Relaxed structures: Cd2HgSeTe2

In Cd2HgSeTe2, every Hg atom was replaced by Be or Zn. Each began in the structure of Cd2HgSeTe2, and the atoms and the lattice relaxed within its symmetry.

Cd2BeSeTe2 (I-4m2), relaxed in PBE (GPAW):
{"group": "I-4m2", "cell": {"a": 4.299, "c": 18.901}, "sites": [["Be", "2a", 0, 0, 0], ["Cd", "4e", 0, 0, 0.3342], ["Se", "2c", 0, 0.5, 0.25], ["Te", "4f", 0, 0.5, 0.5693]]}

Cd2ZnSeTe2 (I-4m2), relaxed in PBE (GPAW):
{"group": "I-4m2", "cell": {"a": 4.463, "c": 19.005}, "sites": [["Cd", "4e", 0, 0, 0.3298], ["Se", "2c", 0, 0.5, 0.25], ["Te", "4f", 0, 0.5, 0.5785], ["Zn", "2a", 0, 0, 0]]}
